Relaxed structures: ZrN

In ZrN, a fraction x of the N atoms was replaced by As. Every composition used one cell of 8 atoms with 4 of these sites, and the atoms and the lattice relaxed.

Zr4AsN3 (Pm-3m), unstable to distortion according to a learned potential, relaxed in PBEsol (our DFT code):
{"group": "Pm-3m", "cell": {"a": 4.818}, "sites": [["As", "1a", 0, 0, 0], ["N", "3c", 0, 0.5, 0.5], ["Zr", "1b", 0.5, 0.5, 0.5], ["Zr", "3d", 0, 0, 0.5]]}

Zr2AsN (P4/mmm), relaxed in PBEsol (our DFT code):
{"group": "P4/mmm", "cell": {"a": 3.563, "c": 5.058}, "sites": [["As", "1a", 0, 0, 0], ["N", "1d", 0.5, 0.5, 0.5], ["Zr", "1b", 0, 0, 0.5], ["Zr", "1c", 0.5, 0.5, 0]]}

Zr2AsN (P4/mmm), relaxed in LDA (VASP):
{"group": "P4/mmm", "cell": {"a": 3.544, "c": 5.033}, "sites": [["As", "1a", 0, 0, 0], ["N", "1d", 0.5, 0.5, 0.5], ["Zr", "1b", 0, 0, 0.5], ["Zr", "1c", 0.5, 0.5, 0]]}

Zr2AsN (P4/mmm), relaxed in r2SCAN+D3(BJ)-ATM (our DFT code):
{"group": "P4/mmm", "cell": {"a": 3.586, "c": 5.084}, "sites": [["As", "1a", 0, 0, 0], ["N", "1d", 0.5, 0.5, 0.5], ["Zr", "1b", 0, 0, 0.5], ["Zr", "1c", 0.5, 0.5, 0]]}

Zr4As3N (Pm-3m), unstable to distortion according to a learned potential, relaxed in PBEsol (our DFT code):
{"group": "Pm-3m", "cell": {"a": 5.239}, "sites": [["As", "3d", 0, 0, 0.5], ["N", "1b", 0.5, 0.5, 0.5], ["Zr", "1a", 0, 0, 0], ["Zr", "3c", 0, 0.5, 0.5]]}

ZrAs (Fm-3m), relaxed in r2SCAN (our DFT code):
{"group": "Fm-3m", "cell": {"a": 5.461}, "sites": [["As", "4a", 0, 0, 0], ["Zr", "4b", 0, 0, 0.5]]}

ZrAs (Fm-3m), relaxed in r2SCAN+D3(BJ)-ATM (our DFT code):
{"group": "Fm-3m", "cell": {"a": 5.441}, "sites": [["As", "4a", 0, 0, 0], ["Zr", "4b", 0, 0, 0.5]]}
